Crystal record: Sr2TeSeS2 (Pm)

Sr2TeSeS2 was built from BaSeS (Cmcm) by replacing 50% of the Se by Te in an ordered pattern, then replacing Ba by Sr.

Method
rev-vdW-DF2: plane-wave DFT (VASP), gave the structure
r2SCAN+D3(BJ): meta-GGA DFT (GPAW), relaxed for itself

Computing times, on virtual CPUs of a shared Intel Xeon server
Method | k-points | One run
rev-vdW-DF2 (VASP) | 9×8×4 | not given
MS-PBEl (VASP) | 9×8×4 | not given
r2SCAN+D3(BJ) (GPAW) | 9×8×4 | 3.5 min on 8 CPUs
HSE06+D3(BJ) (VASP) | 5×5×2 | not given
One run is the wall time to compute the 6-atom cell from scratch, at fixed geometry with those k-points, plus any analysis of its bands, orbitals and charges, which differs between methods.

A machine-learned potential finds that this structure, once disturbed, distorts and gains at least 63 meV per atom. Spin-orbit coupling is left out of the properties listed below, though the crystal holds Te. The formation energy's elemental references include the S8 molecule. The density of states is a broadened average over interpolated bands, and can be 20% or more from the value at the Fermi level itself.

Structure
Monoclinic, Pm (No. 6), with a = 4.257 Å, b = 4.121 Å, c = 9.587 Å, β = 93.5°
S 1b (0.774, 1/2, 0.376), 1a (0.224, 0, 0.630)
Te 1b (0.626, 1/2, 0.105)
Se 1a (0.376, 0, 0.878)
Sr 1b (0.752, 1/2, 0.700), 1a (0.248, 0, 0.312)

Properties
Property | Method and value
Band gap (eV) | rev-vdW-DF2 gives 0.00, r2SCAN+D3(BJ) gives 0.21
Formation energy (eV/atom) | rev-vdW-DF2 gives −1.351, r2SCAN+D3(BJ) gives −1.503
Volume per atom (Å³) | rev-vdW-DF2 gives 27.98, r2SCAN+D3(BJ) gives 28.12
Density of states at E_F (states/eV per atom) | rev-vdW-DF2 gives 0.20

It has no band gap in rev-vdW-DF2, and the states at the Fermi level are mainly Te p, S p and Se p.